Na2MnSiSe4 (P-4)

The starting structure is a calculated one from the Alexandria database (agm002293872).

We optimised the atoms and lattice with plane-wave PBEsol in GPAW, keeping the symmetry. We then ran G0W0@r2SCAN (VASP) on the result.

Computing times, on virtual CPUs of a shared AMD EPYC server
Method | k-points | One run
PBEsol (GPAW) | 4×4×3 | 2.6 min on 6 CPUs
r2SCAN (VASP) | 4×4×3 | not given
TASK (VASP) | 4×4×3 | not given
HSE06 (VASP) | 2×2×2 | not given
HSE12 (VASP) | 2×2×2 | not given
G0W0@r2SCAN (VASP) | 2×2×2 | not given
evGW0@r2SCAN (VASP) | 2×2×2 | not given
PBEsol+DMFT (w2dynamics) | 6×6×4 | not given
One run is the wall time to compute the 16-atom cell from scratch, at fixed geometry with those k-points, plus any analysis of its bands, orbitals and charges, which differs between methods. DMFT's k-points and times are for primitive cells, which can have fewer atoms, and one run covers its bands and all the iterations of its loop.

To within 0.02 Å, the relaxed crystal has the higher symmetry I-4. In a test of crystals so near a higher symmetry, about one in twenty had stopped over 1 meV per atom short of its minimum. The G0W0@r2SCAN gap is rough, as its basis and k-mesh aren't fully converged. The formation energy's elemental references include antiferromagnetic fcc Mn. Bulk Na2MnSiSe4 was computed with one antiparallel order, which can lower its symmetry. At its relaxed geometry under PBEsol, the parallel order ends about 25 meV per magnetic atom higher, and no other order was tried.

Property | PBEsol | G0W0@r2SCAN
Band gap (eV) | 1.04 | 3.16
Formation energy (eV/atom) | −0.671 | n/a
Volume per atom (Å³) | 25.41 | n/a
Harmonic-mean electron mass (m_e) | 1.664 | n/a

In PBEsol the gap is indirect; the valence edge is mainly Mn d and Se p; the conduction edge is mainly Mn d. The self-consistent evGW0@r2SCAN in the program VASP gives a band gap of 3.34 eV. r2SCAN in the program VASP disagrees on the harmonic-mean electron mass, giving 2.909 m_e. Dynamical mean-field theory (PBEsol+DMFT in w2dynamics; U = 6 eV and J = 0.76 eV on Mn d; a static U of 3 eV on Se p) describes the paramagnet at 600 K. Such results depend on U and J, and a gap is typically 0.6 eV off. The paramagnet is an insulator, whose states are 24% Mn d just below the gap and 14% just above. It has a gap of about 2.5 eV and unscreened d moments of up to 4.8 μB.

At 0 K, the machine-learned potential MACE-MPA-0+D3(BJ) finds it unstable, with imaginary vibration at the zone centre (down to 46i cm⁻¹).

data_Na2MnSiSe4
_symmetry_space_group_name_H-M 'P-4'
_symmetry_Int_Tables_number 81
_cell_length_a 6.766
_cell_length_b 6.766
_cell_length_c 8.879
_cell_angle_alpha 90
_cell_angle_beta 90
_cell_angle_gamma 90
loop_
_atom_site_label
_atom_site_fract_x
_atom_site_fract_y
_atom_site_fract_z
Na1 0 0 0
Na2 0 0.5 0.2501
Si1 0.5 0 0.25
Mn1 0 0 0.5
Se1 0.1835 0.2765 0.6165
Se2 0.3165 0.2235 0.1165
Na3 0.5 0.5 0.5
Mn2 0.5 0.5 0